Relaxed structures: TiWRu2

Biaxial strain was applied to TiWRu2 in the (001) plane. Positive strain is tensile. The atoms and the rest of the lattice relaxed, so that the only stress is the imposed one.

TiWRu2 (P4/mmm), -3% biaxial strain in the (001) plane, relaxed in PBEsol (VASP):
{"group": "P4/mmm", "cell": {"a": 2.868, "c": 6.801}, "sites": [["Ru", "2g", 0, 0, 0.267], ["Ti", "1d", 0.5, 0.5, 0.5], ["W", "1c", 0.5, 0.5, 0]]}

TiWRu2 (P4/mmm), -1.5% biaxial strain in the (001) plane, relaxed in PBEsol (VASP):
{"group": "P4/mmm", "cell": {"a": 2.913, "c": 6.666}, "sites": [["Ru", "2g", 0, 0, 0.2672], ["Ti", "1d", 0.5, 0.5, 0.5], ["W", "1c", 0.5, 0.5, 0]]}

TiWRu2 (P4/mmm), +1.5% biaxial strain in the (001) plane, relaxed in PBEsol (VASP):
{"group": "P4/mmm", "cell": {"a": 3.001, "c": 6.45}, "sites": [["Ru", "2g", 0, 0, 0.2661], ["Ti", "1d", 0.5, 0.5, 0.5], ["W", "1c", 0.5, 0.5, 0]]}

TiWRu2 (P4/mmm), +3% biaxial strain in the (001) plane, relaxed in PBEsol (VASP):
{"group": "P4/mmm", "cell": {"a": 3.046, "c": 6.347}, "sites": [["Ru", "2g", 0, 0, 0.2651], ["Ti", "1d", 0.5, 0.5, 0.5], ["W", "1c", 0.5, 0.5, 0]]}

TiWRu2 (P4/mmm), +3% biaxial strain in the (001) plane, other dimensions held, relaxed in PBEsol (VASP):
{"group": "P4/mmm", "cell": {"a": 3.046, "c": 6.547}, "sites": [["Ru", "2g", 0, 0, 0.2651], ["Ti", "1d", 0.5, 0.5, 0.5], ["W", "1c", 0.5, 0.5, 0]]}
